Relaxed structures: InGa2AlSb4

In InGa2AlSb4, one In atom in 4 was replaced by Sn, Hg or Pb. All runs used one cell of 32 atoms, in which the atoms and the lattice relaxed.

InGa2AlSb4 (Pm), relaxed in PBE (VASP):
{"group": "Pm", "cell": {"a": 7.355, "b": 4.447, "c": 7.746, "beta": 90.05}, "sites": [["Al", "1b", 0.0002, 0.5, 0.1697], ["Ga", "1a", 0.0002, 0, 0.661], ["Ga", "1a", 0.4991, 0, 0.3337], ["In", "1b", 0.4971, 0.5, 0.8363], ["Sb", "1a", 0.1295, 0, 0.3321], ["Sb", "1a", 0.6339, 0, 0.6531], ["Sb", "1b", 0.1088, 0.5, 0.8339], ["Sb", "1b", 0.6309, 0.5, 0.1801]]}

InGa2AlSb4 (Pm), relaxed in LAK (VASP):
{"group": "Pm", "cell": {"a": 7.405, "b": 4.485, "c": 7.784, "beta": 90.02}, "sites": [["Al", "1b", 0.9994, 0.5, 0.1705], ["Ga", "1a", 0.0015, 0, 0.663], ["Ga", "1a", 0.5002, 0, 0.3329], ["In", "1b", 0.5021, 0.5, 0.8344], ["Sb", "1a", 0.367, 0, 0.6528], ["Sb", "1a", 0.8707, 0, 0.3324], ["Sb", "1b", 0.3686, 0.5, 0.1794], ["Sb", "1b", 0.8908, 0.5, 0.8345]]}

Sn substituting for In in InGa2AlSb4 (Pm), 1 in 4, relaxed in PBE (VASP):
32
Lattice="-7.3292 0 -7.7685 7.3218 0 -7.7615 7.3255 -8.9624 0.0035" pbc="T T T"
Sb 4.601 -6.722 -14.092
Sb 8.253 -8.959 -12.963
Ga 3.641 -4.453 -12.934
Sb 4.649 -4.476 -10.464
Sb -2.676 -0.005 -10.467
Sb 4.638 -0.033 -10.475
Ga 0.029 -4.494 -10.378
Ga 7.354 -4.457 -10.4
Ga 0.028 -0.024 -10.404
In 3.652 -6.722 -9.062
Sb 8.087 -6.722 -9.059
Sn 10.985 -6.722 -9.053
Sb 0.787 -6.722 -9.046
In 3.625 -2.263 -9.022
In -3.7 -2.219 -9.025
Sb 0.766 -2.249 -9.049
Al 0.008 -6.722 -6.444
Sb 4.63 -6.722 -6.381
Al 7.352 -6.722 -6.414
Al 0.002 -2.239 -6.437
Al 7.327 -2.242 -6.433
Sb 4.61 -2.256 -6.346
Sb -2.715 -2.226 -6.349
Ga 3.643 -8.936 -5.199
Sb 0.931 -4.484 -5.202
Ga 3.643 -4.508 -5.199
Sb 8.258 -4.474 -5.178
Sb 0.932 -0.007 -5.182
Ga 3.645 -0.029 -5.169
Sb 4.642 -4.449 -2.71
Ga 7.358 -8.95 -2.609
Sb 0.77 -2.233 -1.284

Hg substituting for In in InGa2AlSb4 (Pm), 1 in 4, relaxed in PBE (VASP):
32
Lattice="-7.3552 0 -7.7304 7.3696 0 -7.744 7.3624 -8.8103 -0.0068" pbc="T T T"
Sb 4.677 -6.608 -14.113
Ga 3.695 -4.429 -12.907
Sb 0.978 -0.003 -12.884
Ga 7.357 -8.793 -10.354
Sb 12.055 -8.741 -10.445
Ga 0.005 -4.396 -10.377
Sb 4.672 -4.385 -10.433
Ga 7.357 -4.422 -10.354
Sb -2.691 -0.021 -10.426
Sb 0.801 -6.608 -9.015
In 3.647 -6.608 -9.011
Sb 8.18 -6.608 -9.017
Hg 10.966 -6.608 -8.958
In -3.695 -2.258 -9.012
Sb 0.816 -2.195 -9.017
In 3.667 -2.147 -9.019
Al 0.01 -6.608 -6.402
Sb 4.637 -6.608 -6.354
Al 7.348 -6.608 -6.443
Sb -2.702 -2.217 -6.354
Al 0.015 -2.205 -6.415
Sb 4.66 -2.188 -6.361
Al 7.377 -2.201 -6.422
Sb 8.335 -8.801 -5.18
Ga 11.05 -8.786 -5.177
Ga 3.684 -4.391 -5.156
Sb 8.335 -4.414 -5.18
Sb 0.97 -4.402 -5.147
Ga -3.679 -0.014 -5.149
Sb 4.685 -4.475 -2.701
Ga -0.002 -0.009 -2.64
Sb 0.809 -2.21 -1.28

Pb substituting for In in InGa2AlSb4 (Pm), 1 in 4, spin-polarized, relaxed in PBE (VASP):
32
Lattice="-7.3548 0 -7.7836 7.3498 0 -7.7789 7.3523 -8.9531 0.0023" pbc="T T T"
Sb 4.661 -6.715 -14.04
Ga 3.66 -4.449 -12.952
Sb 0.94 -0.003 -12.977
Sb 4.693 -0.084 -10.55
Sb 4.641 -4.461 -10.474
Sb -2.711 -0.016 -10.476
Ga 0.038 -4.474 -10.41
Ga 7.34 -4.452 -10.419
Ga -0.012 -0.024 -10.421
Sb 0.793 -6.715 -9.065
In 3.669 -6.715 -9.076
Sb 8.041 -6.715 -9.076
Pb 11.031 -6.715 -9.065
Sb 0.79 -2.237 -9.066
In -3.703 -2.237 -9.048
In 3.65 -2.24 -9.046
Al 0.003 -2.238 -6.452
Al 7.355 -2.238 -6.45
Al 0.023 -6.715 -6.442
Sb 4.629 -6.715 -6.389
Al 7.351 -6.715 -6.432
Sb -2.719 -2.238 -6.378
Sb 4.633 -2.238 -6.376
Ga 3.657 -8.947 -5.225
Sb 0.942 -4.473 -5.196
Ga 3.657 -4.483 -5.225
Sb 8.299 -4.473 -5.195
Sb 0.947 -0.004 -5.197
Ga 3.662 -0.028 -5.171
Sb 4.696 -4.392 -2.769
Ga 0.04 -0.002 -2.629
Sb 0.792 -2.239 -1.284

Pb substituting for In in InGa2AlSb4 (Pm), 1 in 4, spin-polarized, relaxed in LAK (VASP):
32
Lattice="-7.4386 0 -7.8392 7.4384 0 -7.8391 7.4385 -9.0086 0.0001" pbc="T T T"
Sb 4.743 -6.756 -14.149
Ga 3.708 -4.49 -13.053
Sb 0.967 -0.008 -13.077
Sb 4.69 -4.492 -10.554
Sb 4.757 -0.076 -10.624
Sb -2.749 -0.012 -10.554
Ga 0.034 -4.499 -10.473
Ga 7.408 -4.493 -10.51
Ga -0.031 -0.012 -10.511
Sb 0.812 -6.756 -9.122
In 3.71 -6.756 -9.138
Sb 8.112 -6.756 -9.141
Pb 11.14 -6.756 -9.13
In -3.746 -2.256 -9.125
Sb 0.808 -2.236 -9.131
In 3.692 -2.248 -9.125
Al 0.033 -6.756 -6.486
Al 7.431 -6.756 -6.483
Al 7.444 -2.256 -6.504
Al 0.005 -2.248 -6.504
Sb 4.69 -6.756 -6.435
Sb -2.739 -2.263 -6.438
Sb 4.7 -2.241 -6.438
Ga 3.714 -4.499 -5.26
Ga -3.724 -0.005 -5.261
Sb 0.967 -4.497 -5.238
Sb 8.4 -4.505 -5.232
Sb 0.962 0 -5.232
Ga 3.708 -0.014 -5.214
Sb 4.757 -4.429 -2.785
Ga 0.034 -0.005 -2.634
Sb 0.808 -2.268 -1.292
